Crystal record: CaSn2ZnS4 (P4mm)

CaSn2ZnS4 was derived from MgSn2ZnO4 (P4mm; itself made from SnO by substitution) by replacing Mg by Cu, then replacing Cu by Ca, then replacing O by S.

The geometry is from rev-vdW-DF2 (VASP, 520 eV cutoff) under symmetry constraints.

Computing times, on virtual CPUs of a shared server
Method | k-points | One run
rev-vdW-DF2 (VASP) | 8×8×4 | 3.1 min on 6 CPUs
One run is the wall time to compute the 8-atom cell from scratch, at fixed geometry with those k-points, plus any analysis of its bands, orbitals and charges, which differs between methods.

A machine-learned potential finds that this structure, once disturbed, distorts and gains at least 102 meV per atom. The density of states is a broadened average over interpolated bands, and can be 20% or more from the value at the Fermi level itself. The formation energy's elemental references include the S8 molecule.

The crystal is tetragonal (P4mm). Its primitive cell in POSCAR format:
CaSn2ZnS4
1.0
4.8613 0 0
0 4.8613 0
0 0 7.7844
S Ca Zn Sn
4 1 1 2
Direct
0.5 0 0.9431
0 0.5 0.9431
0.5 0 0.4833
0 0.5 0.4833
0 0 0.6659
0.5 0.5 0.9983
0 0 0.131
0.5 0.5 0.3523

Method | Formation energy (eV/atom) | Volume per atom (Å³) | Density of states at E_F (states/eV per atom)
rev-vdW-DF2 | −0.840 | 23.00 | 0.17

It has no band gap in rev-vdW-DF2, and the states at the Fermi level are mainly S p.